Relaxed structures: SiGe

In SiGe, one Si atom in 16 was replaced by Al, Sb or Ta. All runs used one cell of 32 atoms, in which the atoms and the lattice relaxed.

SiGe (Pmma), relaxed in PBEsol (GPAW):
{"group": "Pmma", "cell": {"a": 3.924, "b": 3.934, "c": 5.554}, "sites": [["Ge", "2f", 0.25, 0.5, 0.6309], ["Si", "2e", 0.25, 0, 0.8806]]}

Al substituting for Si in SiGe (Pmma), 1 in 16, relaxed in PBEsol (GPAW):
{"group": "Fmm2", "cell": {"a": 15.743, "b": 15.771, "c": 11.137}, "sites": [["Al", "4a", 0, 0, 0.6291], ["Ge", "8c", 0, 0.124, 0.0019], ["Ge", "8c", 0, 0.1267, 0.5014], ["Ge", "16e", 0.1246, 0.126, 0.3714], ["Ge", "16e", 0.1263, 0.125, 0.8728], ["Ge", "16e", 0.2492, 0.1253, 0.5038], ["Si", "4a", 0, 0, 0.1276], ["Si", "8b", 0.25, 0.25, 0.128], ["Si", "8c", 0, 0.249, 0.1257], ["Si", "8d", 0.1238, 0, 0.2478], ["Si", "8d", 0.129, 0, 0.7498], ["Si", "8d", 0.2483, 0, 0.1288], ["Si", "16e", 0.125, 0.2495, 0.7462]]}

Sb substituting for Si in SiGe (Pmma), 1 in 16, relaxed in PBEsol (GPAW):
{"group": "Fmm2", "cell": {"a": 15.771, "b": 15.788, "c": 11.188}, "sites": [["Ge", "8c", 0, 0.1239, 0.0037], ["Ge", "8c", 0, 0.1363, 0.4918], ["Ge", "16e", 0.1256, 0.1269, 0.8745], ["Ge", "16e", 0.1276, 0.1256, 0.369], ["Ge", "16e", 0.2497, 0.1256, 0.5046], ["Sb", "4a", 0, 0, 0.6269], ["Si", "4a", 0, 0, 0.1284], ["Si", "8b", 0.25, 0.25, 0.1282], ["Si", "8c", 0, 0.2473, 0.1299], ["Si", "8d", 0.1239, 0, 0.2465], ["Si", "8d", 0.1352, 0, 0.7572], ["Si", "8d", 0.2473, 0, 0.1271], ["Si", "16e", 0.1257, 0.2495, 0.7458]]}

Ta substituting for Si in SiGe (Pmma), 1 in 16, spin-polarized, relaxed in PBEsol (GPAW):
{"group": "Fmm2", "cell": {"a": 15.784, "b": 15.794, "c": 11.164}, "sites": [["Ge", "8d", 0.124, 0, 0.3725], ["Ge", "8d", 0.1291, 0, 0.8767], ["Ge", "16e", 0.1256, 0.2494, 0.8709], ["Ge", "16e", 0.1259, 0.1262, 0.0052], ["Ge", "16e", 0.1261, 0.126, 0.501], ["Si", "4a", 0, 0, 0.2473], ["Si", "8b", 0.25, 0.25, 0.2466], ["Si", "8c", 0, 0.1234, 0.128], ["Si", "8c", 0, 0.133, 0.6229], ["Si", "8c", 0, 0.2466, 0.2476], ["Si", "8d", 0.2482, 0, 0.2475], ["Si", "16e", 0.2494, 0.1253, 0.6292], ["Ta", "4a", 0, 0, 0.7442]]}
